BaSrO4 (I422)

The starting structure is that of SrS2 (I4/mcm), with S replaced by O and half of the Sr replaced by Ba in one ordered arrangement.

How was it computed?
The geometry is from PBEsol (GPAW, 800 eV cutoff) under symmetry constraints. Single-point runs followed with G0W0@PBE (VASP). Values from the machine-learned potential MACE-MPA-0 and r2SCAN (our DFT code) follow a separate relaxation.

Computing times, on virtual CPUs of a shared Intel Xeon (Granite Rapids) server
Method | k-points | One run
PBEsol (GPAW) | 7×7×7 | not given
r2SCAN (our DFT code) | 7×7×7 | 76 s on 1 CPU
HSE06 (our DFT code) | 4×4×4 | 1.9 min on 1 CPU
G0W0@PBE (VASP) | 3×3×3 | not given
MACE-MPA-0 | n/a | under 1 s on 1 CPU
One run is the wall time to compute the 6-atom cell from scratch, at fixed geometry with those k-points, plus any analysis of its bands, orbitals and charges, which differs between methods.

A machine-learned potential finds that this structure, once disturbed, distorts and gains at least 64 meV per atom. The G0W0@PBE gap is rough, as its k-mesh is coarse.

What does the calculation predict?
Band gap (eV): PBEsol gives 2.29, G0W0@PBE gives 4.10, r2SCAN gives 2.97
Formation energy (eV/atom): PBEsol gives −1.763, MACE-MPA-0 gives −1.857, r2SCAN gives −1.878
Volume per atom (Å³): PBEsol gives 14.86, MACE-MPA-0 gives 15.63, r2SCAN gives 15.08
Bulk modulus (GPa): MACE-MPA-0 gives 84
Harmonic-mean electron mass (m_e): PBEsol gives 0.587, r2SCAN gives 0.606
Harmonic-mean hole mass (m_e): PBEsol gives 1.22, r2SCAN gives 1.34

In PBEsol the gap is indirect; the valence edge is mainly O p; the conduction edge is mainly Sr d and Ba d.

What is known of its stability?
At 0 K, PBEsol in the program Quantum ESPRESSO finds no imaginary vibration at the zone centre, though MACE-MPA-0 finds a vibration that is very soft or unstable.

Where are the atoms?
The crystal is tetragonal, I422 (No. 97), with a = 5.124 Å, c = 6.789 Å. Its sites are O 8j (0.103, 0.397, 1/4); Sr 2b (0, 0, 1/2); Ba 2a (0, 0, 0).